Relaxed structures: Sn6Ge5Si5

In Sn6Ge5Si5, one Ge atom in 15 (site 1 of 5) was replaced by Al, In or Bi. All runs used one cell of 48 atoms, in which the atoms and the lattice relaxed.

Sn6Ge5Si5 (P3m1), relaxed in BEEF-vdW (VASP):
{"group": "P3m1", "cell": {"a": 4.255, "c": 28.054}, "sites": [["Ge", "1a", 0, 0, 0.2067], ["Ge", "1a", 0, 0, 0.5527], ["Ge", "1a", 0, 0, 0.7927], ["Ge", "1c", "2/3", "1/3", 0.4214], ["Ge", "1c", "2/3", "1/3", 0.924], ["Si", "1a", 0, 0, 0.053], ["Si", "1a", 0, 0, 0.2928], ["Si", "1b", "1/3", "2/3", 0.0766], ["Si", "1b", "1/3", "2/3", 0.5791], ["Si", "1b", "1/3", "2/3", 0.6643], ["Sn", "1a", 0, 0, 0.4565], ["Sn", "1a", 0, 0, 0.697], ["Sn", "1a", 0, 0, 0.9589], ["Sn", "1b", "1/3", "2/3", 0.1715], ["Sn", "1c", "2/3", "1/3", 0.3251], ["Sn", "1c", "2/3", "1/3", 0.8277]]}

Sn6Ge5Si5 (P3m1), relaxed in r2SCAN+SOC (our DFT code):
{"group": "P3m1", "cell": {"a": 4.192, "c": 27.577}, "sites": [["Ge", "1a", 0, 0, 0.2067], ["Ge", "1a", 0, 0, 0.5524], ["Ge", "1a", 0, 0, 0.793], ["Ge", "1c", "2/3", "1/3", 0.4218], ["Ge", "1c", "2/3", "1/3", 0.9235], ["Si", "1a", 0, 0, 0.0526], ["Si", "1a", 0, 0, 0.2931], ["Si", "1b", "1/3", "2/3", 0.0766], ["Si", "1b", "1/3", "2/3", 0.5785], ["Si", "1b", "1/3", "2/3", 0.6648], ["Sn", "1a", 0, 0, 0.4563], ["Sn", "1a", 0, 0, 0.6976], ["Sn", "1a", 0, 0, 0.9581], ["Sn", "1b", "1/3", "2/3", 0.1718], ["Sn", "1c", "2/3", "1/3", 0.3257], ["Sn", "1c", "2/3", "1/3", 0.8275]]}

Al substituting for Ge (site 1 of 5) in Sn6Ge5Si5 (P3m1), 1 in 15, relaxed in r2SCAN (our DFT code):
{"group": "P31m", "cell": {"a": 7.249, "c": 27.719}, "sites": [["Al", "1a", 0, 0, 0.7906], ["Ge", "1a", 0, 0, 0.2075], ["Ge", "1a", 0, 0, 0.448], ["Ge", "2b", "1/3", "2/3", 0.2075], ["Ge", "2b", "1/3", "2/3", 0.4471], ["Ge", "2b", "1/3", "2/3", 0.7938], ["Ge", "3c", 0, 0.3329, 0.0772], ["Ge", "3c", 0, 0.3356, 0.5776], ["Si", "1a", 0, 0, 0.7039], ["Si", "1a", 0, 0, 0.9478], ["Si", "2b", "1/3", "2/3", 0.7075], ["Si", "2b", "1/3", "2/3", 0.9486], ["Si", "3c", 0, 0.6644, 0.9236], ["Si", "3c", 0, 0.6669, 0.3354], ["Si", "3c", 0, 0.6671, 0.4212], ["Sn", "1a", 0, 0, 0.042], ["Sn", "1a", 0, 0, 0.3024], ["Sn", "1a", 0, 0, 0.544], ["Sn", "2b", "1/3", "2/3", 0.0425], ["Sn", "2b", "1/3", "2/3", 0.3025], ["Sn", "2b", "1/3", "2/3", 0.5425], ["Sn", "3c", 0, 0.3332, 0.1726], ["Sn", "3c", 0, 0.3348, 0.6732], ["Sn", "3c", 0, 0.6692, 0.829]]}

Al substituting for Ge (site 1 of 5) in Sn6Ge5Si5 (P3m1), 1 in 15, relaxed in PBEsol (our DFT code):
{"group": "P31m", "cell": {"a": 7.231, "c": 27.633}, "sites": [["Al", "1a", 0, 0, 0.7904], ["Ge", "1a", 0, 0, 0.2075], ["Ge", "1a", 0, 0, 0.4479], ["Ge", "2b", "1/3", "2/3", 0.2076], ["Ge", "2b", "1/3", "2/3", 0.4467], ["Ge", "2b", "1/3", "2/3", 0.7941], ["Ge", "3c", 0, 0.3329, 0.077], ["Ge", "3c", 0, 0.3359, 0.5776], ["Si", "1a", 0, 0, 0.7037], ["Si", "1a", 0, 0, 0.9473], ["Si", "2b", "1/3", "2/3", 0.7077], ["Si", "2b", "1/3", "2/3", 0.9481], ["Si", "3c", 0, 0.6648, 0.9243], ["Si", "3c", 0, 0.667, 0.3355], ["Si", "3c", 0, 0.6672, 0.4213], ["Sn", "1a", 0, 0, 0.0415], ["Sn", "1a", 0, 0, 0.3025], ["Sn", "1a", 0, 0, 0.5439], ["Sn", "2b", "1/3", "2/3", 0.042], ["Sn", "2b", "1/3", "2/3", 0.3026], ["Sn", "2b", "1/3", "2/3", 0.5422], ["Sn", "3c", 0, 0.3333, 0.1724], ["Sn", "3c", 0, 0.3353, 0.6732], ["Sn", "3c", 0, 0.67, 0.8298]]}

Al substituting for Ge (site 1 of 5) in Sn6Ge5Si5 (P3m1), 1 in 15, relaxed in BEEF-vdW (VASP):
{"group": "P31m", "cell": {"a": 7.356, "c": 28.17}, "sites": [["Al", "1a", 0, 0, 0.7902], ["Ge", "1a", 0, 0, 0.2077], ["Ge", "1a", 0, 0, 0.4477], ["Ge", "2b", "1/3", "2/3", 0.2078], ["Ge", "2b", "1/3", "2/3", 0.4467], ["Ge", "2b", "1/3", "2/3", 0.7939], ["Ge", "3c", 0, 0.3332, 0.0766], ["Ge", "3c", 0, 0.3357, 0.578], ["Si", "1a", 0, 0, 0.7046], ["Si", "1a", 0, 0, 0.9472], ["Si", "2b", "1/3", "2/3", 0.7079], ["Si", "2b", "1/3", "2/3", 0.9477], ["Si", "3c", 0, 0.6647, 0.9238], ["Si", "3c", 0, 0.6669, 0.3358], ["Si", "3c", 0, 0.6671, 0.4207], ["Sn", "1a", 0, 0, 0.041], ["Sn", "1a", 0, 0, 0.303], ["Sn", "1a", 0, 0, 0.5439], ["Sn", "2b", "1/3", "2/3", 0.0413], ["Sn", "2b", "1/3", "2/3", 0.3032], ["Sn", "2b", "1/3", "2/3", 0.5424], ["Sn", "3c", 0, 0.3333, 0.1723], ["Sn", "3c", 0, 0.3346, 0.6739], ["Sn", "3c", 0, 0.6713, 0.8296]]}

Al substituting for Ge (site 1 of 5) in Sn6Ge5Si5 (P3m1), 1 in 15, relaxed in r2SCAN+SOC (our DFT code):
{"group": "P31m", "cell": {"a": 7.248, "c": 27.703}, "sites": [["Al", "1a", 0, 0, 0.7908], ["Ge", "1a", 0, 0, 0.2074], ["Ge", "1a", 0, 0, 0.4479], ["Ge", "2b", "1/3", "2/3", 0.2074], ["Ge", "2b", "1/3", "2/3", 0.447], ["Ge", "2b", "1/3", "2/3", 0.7939], ["Ge", "3c", 0, 0.3329, 0.0772], ["Ge", "3c", 0, 0.3356, 0.5777], ["Si", "1a", 0, 0, 0.704], ["Si", "1a", 0, 0, 0.9479], ["Si", "2b", "1/3", "2/3", 0.7075], ["Si", "2b", "1/3", "2/3", 0.9486], ["Si", "3c", 0, 0.6644, 0.9236], ["Si", "3c", 0, 0.6669, 0.3352], ["Si", "3c", 0, 0.6671, 0.421], ["Sn", "1a", 0, 0, 0.0421], ["Sn", "1a", 0, 0, 0.3024], ["Sn", "1a", 0, 0, 0.5439], ["Sn", "2b", "1/3", "2/3", 0.0426], ["Sn", "2b", "1/3", "2/3", 0.3024], ["Sn", "2b", "1/3", "2/3", 0.5425], ["Sn", "3c", 0, 0.3332, 0.1727], ["Sn", "3c", 0, 0.3347, 0.6734], ["Sn", "3c", 0, 0.6692, 0.829]]}

Al substituting for Ge (site 1 of 5) in Sn6Ge5Si5 (P3m1), 1 in 15, relaxed in HSE06 (our DFT code):
{"group": "P31m", "cell": {"a": 7.238, "c": 27.716}, "sites": [["Al", "1a", 0, 0, 0.7906], ["Ge", "1a", 0, 0, 0.207], ["Ge", "1a", 0, 0, 0.4483], ["Ge", "2b", "1/3", "2/3", 0.207], ["Ge", "2b", "1/3", "2/3", 0.4474], ["Ge", "2b", "1/3", "2/3", 0.7939], ["Ge", "3c", 0, 0.3329, 0.0772], ["Ge", "3c", 0, 0.3355, 0.5778], ["Si", "1a", 0, 0, 0.704], ["Si", "1a", 0, 0, 0.9483], ["Si", "2b", "1/3", "2/3", 0.7074], ["Si", "2b", "1/3", "2/3", 0.949], ["Si", "3c", 0, 0.6645, 0.9237], ["Si", "3c", 0, 0.6669, 0.3348], ["Si", "3c", 0, 0.6671, 0.4204], ["Sn", "1a", 0, 0, 0.0423], ["Sn", "1a", 0, 0, 0.302], ["Sn", "1a", 0, 0, 0.5443], ["Sn", "2b", "1/3", "2/3", 0.0428], ["Sn", "2b", "1/3", "2/3", 0.302], ["Sn", "2b", "1/3", "2/3", 0.5429], ["Sn", "3c", 0, 0.3332, 0.1726], ["Sn", "3c", 0, 0.3346, 0.6734], ["Sn", "3c", 0, 0.6693, 0.8295]]}

In substituting for Ge (site 1 of 5) in Sn6Ge5Si5 (P3m1), 1 in 15, relaxed in r2SCAN (our DFT code):
{"group": "P31m", "cell": {"a": 7.265, "c": 27.792}, "sites": [["Ge", "1a", 0, 0, 0.2078], ["Ge", "1a", 0, 0, 0.4476], ["Ge", "2b", "1/3", "2/3", 0.2076], ["Ge", "2b", "1/3", "2/3", 0.4462], ["Ge", "2b", "1/3", "2/3", 0.7933], ["Ge", "3c", 0, 0.3322, 0.0779], ["Ge", "3c", 0, 0.337, 0.5763], ["In", "1a", 0, 0, 0.7901], ["Si", "1a", 0, 0, 0.6997], ["Si", "1a", 0, 0, 0.9482], ["Si", "2b", "1/3", "2/3", 0.7069], ["Si", "2b", "1/3", "2/3", 0.9503], ["Si", "3c", 0, 0.6625, 0.9255], ["Si", "3c", 0, 0.6669, 0.3351], ["Si", "3c", 0, 0.6672, 0.4206], ["Sn", "1a", 0, 0, 0.0424], ["Sn", "1a", 0, 0, 0.3024], ["Sn", "1a", 0, 0, 0.5436], ["Sn", "2b", "1/3", "2/3", 0.0439], ["Sn", "2b", "1/3", "2/3", 0.3024], ["Sn", "2b", "1/3", "2/3", 0.5413], ["Sn", "3c", 0, 0.3329, 0.1731], ["Sn", "3c", 0, 0.3371, 0.6718], ["Sn", "3c", 0, 0.6572, 0.8312]]}

In substituting for Ge (site 1 of 5) in Sn6Ge5Si5 (P3m1), 1 in 15, relaxed in PBEsol (our DFT code):
{"group": "P31m", "cell": {"a": 7.243, "c": 27.715}, "sites": [["Ge", "1a", 0, 0, 0.2079], ["Ge", "1a", 0, 0, 0.4477], ["Ge", "2b", "1/3", "2/3", 0.2077], ["Ge", "2b", "1/3", "2/3", 0.4459], ["Ge", "2b", "1/3", "2/3", 0.7935], ["Ge", "3c", 0, 0.3321, 0.0777], ["Ge", "3c", 0, 0.3373, 0.5764], ["In", "1a", 0, 0, 0.79], ["Si", "1a", 0, 0, 0.6996], ["Si", "1a", 0, 0, 0.9477], ["Si", "2b", "1/3", "2/3", 0.707], ["Si", "2b", "1/3", "2/3", 0.9498], ["Si", "3c", 0, 0.6629, 0.9257], ["Si", "3c", 0, 0.667, 0.3352], ["Si", "3c", 0, 0.6674, 0.4209], ["Sn", "1a", 0, 0, 0.0418], ["Sn", "1a", 0, 0, 0.3025], ["Sn", "1a", 0, 0, 0.5437], ["Sn", "2b", "1/3", "2/3", 0.0434], ["Sn", "2b", "1/3", "2/3", 0.3026], ["Sn", "2b", "1/3", "2/3", 0.541], ["Sn", "3c", 0, 0.3328, 0.1729], ["Sn", "3c", 0, 0.3376, 0.6719], ["Sn", "3c", 0, 0.658, 0.8315]]}

In substituting for Ge (site 1 of 5) in Sn6Ge5Si5 (P3m1), 1 in 15, relaxed in BEEF-vdW (VASP):
{"group": "P31m", "cell": {"a": 7.373, "c": 28.274}, "sites": [["Ge", "1a", 0, 0, 0.2083], ["Ge", "1a", 0, 0, 0.4473], ["Ge", "2b", "1/3", "2/3", 0.2081], ["Ge", "2b", "1/3", "2/3", 0.4457], ["Ge", "2b", "1/3", "2/3", 0.7933], ["Ge", "3c", 0, 0.3323, 0.0776], ["Ge", "3c", 0, 0.3373, 0.5764], ["In", "1a", 0, 0, 0.7895], ["Si", "1a", 0, 0, 0.6994], ["Si", "1a", 0, 0, 0.9479], ["Si", "2b", "1/3", "2/3", 0.7071], ["Si", "2b", "1/3", "2/3", 0.9499], ["Si", "3c", 0, 0.6624, 0.9256], ["Si", "3c", 0, 0.6669, 0.3355], ["Si", "3c", 0, 0.6673, 0.4201], ["Sn", "1a", 0, 0, 0.0417], ["Sn", "1a", 0, 0, 0.3031], ["Sn", "1a", 0, 0, 0.5435], ["Sn", "2b", "1/3", "2/3", 0.0431], ["Sn", "2b", "1/3", "2/3", 0.3031], ["Sn", "2b", "1/3", "2/3", 0.5409], ["Sn", "3c", 0, 0.3328, 0.1731], ["Sn", "3c", 0, 0.3374, 0.6722], ["Sn", "3c", 0, 0.6579, 0.8317]]}

In substituting for Ge (site 1 of 5) in Sn6Ge5Si5 (P3m1), 1 in 15, relaxed in r2SCAN+SOC (our DFT code):
{"group": "P31m", "cell": {"a": 7.264, "c": 27.776}, "sites": [["Ge", "1a", 0, 0, 0.2077], ["Ge", "1a", 0, 0, 0.4476], ["Ge", "2b", "1/3", "2/3", 0.2075], ["Ge", "2b", "1/3", "2/3", 0.4462], ["Ge", "2b", "1/3", "2/3", 0.7933], ["Ge", "3c", 0, 0.3323, 0.0779], ["Ge", "3c", 0, 0.3369, 0.5764], ["In", "1a", 0, 0, 0.7903], ["Si", "1a", 0, 0, 0.6998], ["Si", "1a", 0, 0, 0.9483], ["Si", "2b", "1/3", "2/3", 0.7069], ["Si", "2b", "1/3", "2/3", 0.9503], ["Si", "3c", 0, 0.6626, 0.9254], ["Si", "3c", 0, 0.6669, 0.335], ["Si", "3c", 0, 0.6672, 0.4206], ["Sn", "1a", 0, 0, 0.0425], ["Sn", "1a", 0, 0, 0.3024], ["Sn", "1a", 0, 0, 0.5437], ["Sn", "2b", "1/3", "2/3", 0.0439], ["Sn", "2b", "1/3", "2/3", 0.3024], ["Sn", "2b", "1/3", "2/3", 0.5414], ["Sn", "3c", 0, 0.3329, 0.1732], ["Sn", "3c", 0, 0.337, 0.6719], ["Sn", "3c", 0, 0.6572, 0.8311]]}

In substituting for Ge (site 1 of 5) in Sn6Ge5Si5 (P3m1), 1 in 15, relaxed in HSE06 (our DFT code):
{"group": "P31m", "cell": {"a": 7.252, "c": 27.795}, "sites": [["Ge", "1a", 0, 0, 0.2074], ["Ge", "1a", 0, 0, 0.4478], ["Ge", "2b", "1/3", "2/3", 0.2072], ["Ge", "2b", "1/3", "2/3", 0.4464], ["Ge", "2b", "1/3", "2/3", 0.7932], ["Ge", "3c", 0, 0.3322, 0.0781], ["Ge", "3c", 0, 0.337, 0.5764], ["In", "1a", 0, 0, 0.79], ["Si", "1a", 0, 0, 0.6996], ["Si", "1a", 0, 0, 0.9489], ["Si", "2b", "1/3", "2/3", 0.7066], ["Si", "2b", "1/3", "2/3", 0.9509], ["Si", "3c", 0, 0.6627, 0.9254], ["Si", "3c", 0, 0.6669, 0.3345], ["Si", "3c", 0, 0.6672, 0.4199], ["Sn", "1a", 0, 0, 0.043], ["Sn", "1a", 0, 0, 0.3021], ["Sn", "1a", 0, 0, 0.5438], ["Sn", "2b", "1/3", "2/3", 0.0444], ["Sn", "2b", "1/3", "2/3", 0.3021], ["Sn", "2b", "1/3", "2/3", 0.5415], ["Sn", "3c", 0, 0.3328, 0.1734], ["Sn", "3c", 0, 0.337, 0.6718], ["Sn", "3c", 0, 0.6573, 0.8315]]}

Bi substituting for Ge (site 1 of 5) in Sn6Ge5Si5 (P3m1), 1 in 15, relaxed in r2SCAN (our DFT code):
{"group": "P31m", "cell": {"a": 7.302, "c": 27.694}, "sites": [["Bi", "1a", 0, 0, 0.7951], ["Ge", "1a", 0, 0, 0.2073], ["Ge", "1a", 0, 0, 0.4468], ["Ge", "2b", "1/3", "2/3", 0.2069], ["Ge", "2b", "1/3", "2/3", 0.446], ["Ge", "2b", "1/3", "2/3", 0.792], ["Ge", "3c", 0, 0.3318, 0.0774], ["Ge", "3c", 0, 0.3353, 0.5758], ["Si", "1a", 0, 0, 0.699], ["Si", "1a", 0, 0, 0.9473], ["Si", "2b", "1/3", "2/3", 0.7055], ["Si", "2b", "1/3", "2/3", 0.9501], ["Si", "3c", 0, 0.661, 0.9271], ["Si", "3c", 0, 0.6667, 0.3346], ["Si", "3c", 0, 0.6669, 0.4205], ["Sn", "1a", 0, 0, 0.0422], ["Sn", "1a", 0, 0, 0.3024], ["Sn", "1a", 0, 0, 0.5429], ["Sn", "2b", "1/3", "2/3", 0.0442], ["Sn", "2b", "1/3", "2/3", 0.3022], ["Sn", "2b", "1/3", "2/3", 0.5416], ["Sn", "3c", 0, 0.3326, 0.1732], ["Sn", "3c", 0, 0.3378, 0.6717], ["Sn", "3c", 0, 0.6341, 0.833]]}

Bi substituting for Ge (site 1 of 5) in Sn6Ge5Si5 (P3m1), 1 in 15, relaxed in PBEsol (our DFT code):
{"group": "P31m", "cell": {"a": 7.276, "c": 27.675}, "sites": [["Bi", "1a", 0, 0, 0.7944], ["Ge", "1a", 0, 0, 0.2078], ["Ge", "1a", 0, 0, 0.4466], ["Ge", "2b", "1/3", "2/3", 0.2073], ["Ge", "2b", "1/3", "2/3", 0.4457], ["Ge", "2b", "1/3", "2/3", 0.7918], ["Ge", "3c", 0, 0.3317, 0.0776], ["Ge", "3c", 0, 0.3354, 0.5756], ["Si", "1a", 0, 0, 0.6985], ["Si", "1a", 0, 0, 0.9475], ["Si", "2b", "1/3", "2/3", 0.7054], ["Si", "2b", "1/3", "2/3", 0.9503], ["Si", "3c", 0, 0.6629, 0.9276], ["Si", "3c", 0, 0.6666, 0.3348], ["Si", "3c", 0, 0.6669, 0.4207], ["Sn", "1a", 0, 0, 0.042], ["Sn", "1a", 0, 0, 0.3027], ["Sn", "1a", 0, 0, 0.5425], ["Sn", "2b", "1/3", "2/3", 0.044], ["Sn", "2b", "1/3", "2/3", 0.3024], ["Sn", "2b", "1/3", "2/3", 0.541], ["Sn", "3c", 0, 0.3325, 0.1733], ["Sn", "3c", 0, 0.3385, 0.6714], ["Sn", "3c", 0, 0.6355, 0.8333]]}

Bi substituting for Ge (site 1 of 5) in Sn6Ge5Si5 (P3m1), 1 in 15, relaxed in BEEF-vdW (VASP):
{"group": "P31m", "cell": {"a": 7.406, "c": 28.228}, "sites": [["Bi", "1a", 0, 0, 0.7944], ["Ge", "1a", 0, 0, 0.208], ["Ge", "1a", 0, 0, 0.4462], ["Ge", "2b", "1/3", "2/3", 0.2075], ["Ge", "2b", "1/3", "2/3", 0.4453], ["Ge", "2b", "1/3", "2/3", 0.7917], ["Ge", "3c", 0, 0.3318, 0.0775], ["Ge", "3c", 0, 0.3355, 0.5756], ["Si", "1a", 0, 0, 0.699], ["Si", "1a", 0, 0, 0.9478], ["Si", "2b", "1/3", "2/3", 0.7057], ["Si", "2b", "1/3", "2/3", 0.9504], ["Si", "3c", 0, 0.6623, 0.9273], ["Si", "3c", 0, 0.6667, 0.335], ["Si", "3c", 0, 0.6669, 0.4198], ["Sn", "1a", 0, 0, 0.0419], ["Sn", "1a", 0, 0, 0.3031], ["Sn", "1a", 0, 0, 0.5423], ["Sn", "2b", "1/3", "2/3", 0.0438], ["Sn", "2b", "1/3", "2/3", 0.3028], ["Sn", "2b", "1/3", "2/3", 0.5409], ["Sn", "3c", 0, 0.3326, 0.1735], ["Sn", "3c", 0, 0.3382, 0.6718], ["Sn", "3c", 0, 0.6352, 0.8332]]}

Bi substituting for Ge (site 1 of 5) in Sn6Ge5Si5 (P3m1), 1 in 15, relaxed in r2SCAN+SOC (our DFT code):
{"group": "P31m", "cell": {"a": 7.299, "c": 27.69}, "sites": [["Bi", "1a", 0, 0, 0.7952], ["Ge", "1a", 0, 0, 0.2073], ["Ge", "1a", 0, 0, 0.4467], ["Ge", "2b", "1/3", "2/3", 0.2069], ["Ge", "2b", "1/3", "2/3", 0.446], ["Ge", "2b", "1/3", "2/3", 0.7919], ["Ge", "3c", 0, 0.3318, 0.0774], ["Ge", "3c", 0, 0.3353, 0.5758], ["Si", "1a", 0, 0, 0.699], ["Si", "1a", 0, 0, 0.9473], ["Si", "2b", "1/3", "2/3", 0.7054], ["Si", "2b", "1/3", "2/3", 0.9502], ["Si", "3c", 0, 0.661, 0.9271], ["Si", "3c", 0, 0.6667, 0.3346], ["Si", "3c", 0, 0.6669, 0.4205], ["Sn", "1a", 0, 0, 0.0422], ["Sn", "1a", 0, 0, 0.3024], ["Sn", "1a", 0, 0, 0.5428], ["Sn", "2b", "1/3", "2/3", 0.0442], ["Sn", "2b", "1/3", "2/3", 0.3022], ["Sn", "2b", "1/3", "2/3", 0.5415], ["Sn", "3c", 0, 0.3327, 0.1733], ["Sn", "3c", 0, 0.3376, 0.6717], ["Sn", "3c", 0, 0.6338, 0.8331]]}

Bi substituting for Ge (site 1 of 5) in Sn6Ge5Si5 (P3m1), 1 in 15, relaxed in HSE06 (our DFT code):
{"group": "P31m", "cell": {"a": 7.301, "c": 27.644}, "sites": [["Bi", "1a", 0, 0, 0.7947], ["Ge", "1a", 0, 0, 0.2073], ["Ge", "1a", 0, 0, 0.4462], ["Ge", "2b", "1/3", "2/3", 0.2069], ["Ge", "2b", "1/3", "2/3", 0.4455], ["Ge", "2b", "1/3", "2/3", 0.7922], ["Ge", "3c", 0, 0.332, 0.0775], ["Ge", "3c", 0, 0.3351, 0.5756], ["Si", "1a", 0, 0, 0.6988], ["Si", "1a", 0, 0, 0.9478], ["Si", "2b", "1/3", "2/3", 0.7054], ["Si", "2b", "1/3", "2/3", 0.9504], ["Si", "3c", 0, 0.6621, 0.9272], ["Si", "3c", 0, 0.6667, 0.3343], ["Si", "3c", 0, 0.6668, 0.4205], ["Sn", "1a", 0, 0, 0.0427], ["Sn", "1a", 0, 0, 0.3027], ["Sn", "1a", 0, 0, 0.5426], ["Sn", "2b", "1/3", "2/3", 0.0445], ["Sn", "2b", "1/3", "2/3", 0.3025], ["Sn", "2b", "1/3", "2/3", 0.5414], ["Sn", "3c", 0, 0.3327, 0.1736], ["Sn", "3c", 0, 0.338, 0.6716], ["Sn", "3c", 0, 0.6365, 0.833]]}
